Relaxed structures: Ga3Al4NAs6

In Ga3Al4NAs6, every Ga atom was replaced by B or In. Each began in the structure of Ga3Al4NAs6, and the atoms and the lattice relaxed within its symmetry.

Ga3Al4NAs6 (R3m), unstable to distortion according to a learned potential, relaxed in PBEsol (VASP):
{"group": "R3m", "cell": {"a": 3.896, "c": 67.049}, "sites": [["Al", "3a", 0, 0, 0.2837], ["Al", "3a", 0, 0, 0.4326], ["Al", "3a", 0, 0, 0.7162], ["Al", "3a", 0, 0, 0.8515], ["As", "3a", 0, 0, 0.0364], ["As", "3a", 0, 0, 0.3203], ["As", "3a", 0, 0, 0.4691], ["As", "3a", 0, 0, 0.604], ["As", "3a", 0, 0, 0.7528], ["As", "3a", 0, 0, 0.888], ["Ga", "3a", 0, 0, 0.1494], ["Ga", "3a", 0, 0, 0.5675], ["Ga", "3a", 0, 0, 0], ["N", "3a", 0, 0, 0.1786]]}

B3Al4NAs6 (R3m), relaxed in PBEsol (VASP):
{"group": "R3m", "cell": {"a": 3.6, "c": 63.785}, "sites": [["Al", "3a", 0, 0, 0.1484], ["Al", "3a", 0, 0, 0.2855], ["Al", "3a", 0, 0, 0.5642], ["Al", "3a", 0, 0, 0.717], ["As", "3a", 0, 0, 0.1097], ["As", "3a", 0, 0, 0.2477], ["As", "3a", 0, 0, 0.4004], ["As", "3a", 0, 0, 0.5258], ["As", "3a", 0, 0, 0.6783], ["As", "3a", 0, 0, 0.969], ["B", "3a", 0, 0, 0.0014], ["B", "3a", 0, 0, 0.4329], ["B", "3a", 0, 0, 0.8469], ["N", "3a", 0, 0, 0.8228]]}

In3Al4NAs6 (R3m), unstable to distortion according to a learned potential, relaxed in PBEsol (VASP):
{"group": "R3m", "cell": {"a": 4.022, "c": 69.649}, "sites": [["Al", "3a", 0, 0, 0.1483], ["Al", "3a", 0, 0, 0.2829], ["Al", "3a", 0, 0, 0.5691], ["Al", "3a", 0, 0, 0.7158], ["As", "3a", 0, 0, 0.1134], ["As", "3a", 0, 0, 0.2476], ["As", "3a", 0, 0, 0.394], ["As", "3a", 0, 0, 0.5341], ["As", "3a", 0, 0, 0.6808], ["As", "3a", 0, 0, 0.9612], ["In", "3a", 0, 0, 0.4316], ["In", "3a", 0, 0, 0.8518], ["In", "3a", 0, 0, 0.9988], ["N", "3a", 0, 0, 0.8206]]}

In3Al4NAs6 (R3m), held on the lattice of Ga3Al4NAs6, relaxed in r2SCAN (VASP):
{"group": "R3m", "cell": {"a": 3.898, "c": 66.983}, "sites": [["Al", "3a", 0, 0, 0.1485], ["Al", "3a", 0, 0, 0.2829], ["Al", "3a", 0, 0, 0.5694], ["Al", "3a", 0, 0, 0.716], ["As", "3a", 0, 0, 0.1137], ["As", "3a", 0, 0, 0.2475], ["As", "3a", 0, 0, 0.3938], ["As", "3a", 0, 0, 0.5345], ["As", "3a", 0, 0, 0.681], ["As", "3a", 0, 0, 0.9609], ["In", "3a", 0, 0, 0.4315], ["In", "3a", 0, 0, 0.8518], ["In", "3a", 0, 0, 0.9986], ["N", "3a", 0, 0, 0.8199]]}

In3Al4NAs6 (R3m), held on the lattice of Ga3Al4NAs6, relaxed in PBEsol (VASP):
{"group": "R3m", "cell": {"a": 3.896, "c": 67.049}, "sites": [["Al", "3a", 0, 0, 0.1489], ["Al", "3a", 0, 0, 0.2829], ["Al", "3a", 0, 0, 0.5693], ["Al", "3a", 0, 0, 0.716], ["As", "3a", 0, 0, 0.1138], ["As", "3a", 0, 0, 0.2475], ["As", "3a", 0, 0, 0.394], ["As", "3a", 0, 0, 0.5342], ["As", "3a", 0, 0, 0.681], ["As", "3a", 0, 0, 0.961], ["In", "3a", 0, 0, 0.4316], ["In", "3a", 0, 0, 0.8515], ["In", "3a", 0, 0, 0.9986], ["N", "3a", 0, 0, 0.8197]]}
